Relaxed structures: Rb2CaNiF6

In Rb2CaNiF6, one Ni atom in 4 was replaced by Cu or Ga. All runs used one cell of 40 atoms, in which the atoms and the lattice relaxed.

Rb2CaNiF6 (Fm-3m), spin-polarized, relaxed in r2SCAN+rVV10:
{"group": "Fm-3m", "cell": {"a": 8.447}, "sites": [["Ca", "4a", 0, 0, 0], ["F", "24e", 0, 0, 0.2625], ["Ni", "4b", 0, 0, 0.5], ["Rb", "8c", 0.25, 0.25, 0.25]]}

Rb2CaNiF6 (Fm-3m), spin-polarized, relaxed in HSE06:
{"group": "Fm-3m", "cell": {"a": 8.553}, "sites": [["Ca", "4a", 0, 0, 0], ["F", "24e", 0, 0, 0.2625], ["Ni", "4b", 0, 0, 0.5], ["Rb", "8c", 0.25, 0.25, 0.25]]}

Cu substituting for Ni in Rb2CaNiF6 (Fm-3m), 1 in 4, spin-polarized, relaxed in r2SCAN:
{"group": "Pm-3m", "cell": {"a": 8.497}, "sites": [["Ca", "1a", 0, 0, 0], ["Ca", "3c", 0, 0.5, 0.5], ["Cu", "1b", 0.5, 0.5, 0.5], ["F", "6e", 0, 0, 0.2626], ["F", "6f", 0.2616, 0.5, 0.5], ["F", "12h", 0, 0.2373, 0.5], ["Ni", "3d", 0, 0, 0.5], ["Rb", "8g", 0.2498, 0.2498, 0.2498]]}

Cu substituting for Ni in Rb2CaNiF6 (Fm-3m), 1 in 4, spin-polarized, relaxed in PBEsol:
{"group": "Pm-3m", "cell": {"a": 8.47}, "sites": [["Ca", "1a", 0, 0, 0], ["Ca", "3c", 0, 0.5, 0.5], ["Cu", "1b", 0.5, 0.5, 0.5], ["F", "6e", 0, 0, 0.2624], ["F", "6f", 0.2604, 0.5, 0.5], ["F", "12h", 0, 0.2373, 0.5], ["Ni", "3d", 0, 0, 0.5], ["Rb", "8g", 0.2499, 0.2499, 0.2499]]}

Cu substituting for Ni in Rb2CaNiF6 (Fm-3m), 1 in 4, spin-polarized, relaxed in r2SCAN+rVV10:
{"group": "Pm-3m", "cell": {"a": 8.453}, "sites": [["Ca", "1a", 0, 0, 0], ["Ca", "3c", 0, 0.5, 0.5], ["Cu", "1b", 0.5, 0.5, 0.5], ["F", "6e", 0, 0, 0.2625], ["F", "6f", 0.2615, 0.5, 0.5], ["F", "12h", 0, 0.2374, 0.5], ["Ni", "3d", 0, 0, 0.5], ["Rb", "8g", 0.2499, 0.2499, 0.2499]]}

Ga substituting for Ni in Rb2CaNiF6 (Fm-3m), 1 in 4, spin-polarized, relaxed in r2SCAN:
{"group": "Pm-3m", "cell": {"a": 8.538}, "sites": [["Ca", "1a", 0, 0, 0], ["Ca", "3c", 0, 0.5, 0.5], ["F", "6e", 0, 0, 0.2605], ["F", "6f", 0.2764, 0.5, 0.5], ["F", "12h", 0, 0.2441, 0.5], ["Ga", "1b", 0.5, 0.5, 0.5], ["Ni", "3d", 0, 0, 0.5], ["Rb", "8g", 0.2431, 0.2431, 0.2431]]}

Ga substituting for Ni in Rb2CaNiF6 (Fm-3m), 1 in 4, spin-polarized, relaxed in PBEsol:
{"group": "Pm-3m", "cell": {"a": 8.511}, "sites": [["Ca", "1a", 0, 0, 0], ["Ca", "3c", 0, 0.5, 0.5], ["F", "6e", 0, 0, 0.2595], ["F", "6f", 0.275, 0.5, 0.5], ["F", "12h", 0, 0.2436, 0.5], ["Ga", "1b", 0.5, 0.5, 0.5], ["Ni", "3d", 0, 0, 0.5], ["Rb", "8g", 0.2421, 0.2421, 0.2421]]}

Ga substituting for Ni in Rb2CaNiF6 (Fm-3m), 1 in 4, spin-polarized, relaxed in r2SCAN+rVV10:
{"group": "Pm-3m", "cell": {"a": 8.49}, "sites": [["Ca", "1a", 0, 0, 0], ["Ca", "3c", 0, 0.5, 0.5], ["F", "6e", 0, 0, 0.2605], ["F", "6f", 0.2756, 0.5, 0.5], ["F", "12h", 0, 0.2439, 0.5], ["Ga", "1b", 0.5, 0.5, 0.5], ["Ni", "3d", 0, 0, 0.5], ["Rb", "8g", 0.2431, 0.2431, 0.2431]]}
